Computed properties of WPtS2Se2 (C2/m)

This crystal was built from VPtS2Se2 (C2/m; itself made from PtSe2 by substitution) by replacing V by W.

Method
The geometry is from rVV10 (our DFT code, 420 eV cutoff) under symmetry constraints.

Computing times, on virtual CPUs of a shared Intel Xeon (Granite Rapids) server
Method | k-points | One run
rVV10 (our DFT code) | 10×7×10 | 3.3 min on 1 CPU
r2SCAN (VASP) | 10×7×10 | not given
HSEsol (our DFT code) | 6×4×6 | 3.5 min on 4 CPUs
One run is the wall time to compute the 6-atom cell from scratch, at fixed geometry with those k-points, plus any analysis of its bands, orbitals and charges, which differs between methods.

A machine-learned potential finds that this structure, once disturbed, distorts and gains at least 94 meV per atom. The density of states is a broadened average over interpolated bands, and can be 20% or more from the value at the Fermi level itself. The formation energy's elemental references include the S8 molecule. The geometry comes from the rVV10 functional, which tends to make lattice constants too large, by up to about 3%.

Structure
data_WPtS2Se2
_symmetry_space_group_name_H-M 'C2/m'
_symmetry_Int_Tables_number 12
_cell_length_a 12.544
_cell_length_b 3.549
_cell_length_c 6.438
_cell_angle_alpha 90
_cell_angle_beta 116.74
_cell_angle_gamma 90
loop_
_atom_site_label
_atom_site_fract_x
_atom_site_fract_y
_atom_site_fract_z
S1 0.6115 0 0.2768
W1 0 0.5 0.5
Se1 0.1361 0 0.7902
Pt1 0 0 0

Properties
Property | rVV10
Formation energy (eV/atom) | −0.282
Volume per atom (Å³) | 21.33
Density of states at E_F (states/eV per atom) | 0.48

It has no band gap in rVV10. Local-orbital LDA in the program SIESTA disagrees on the volume per atom, giving 19.26 Å³.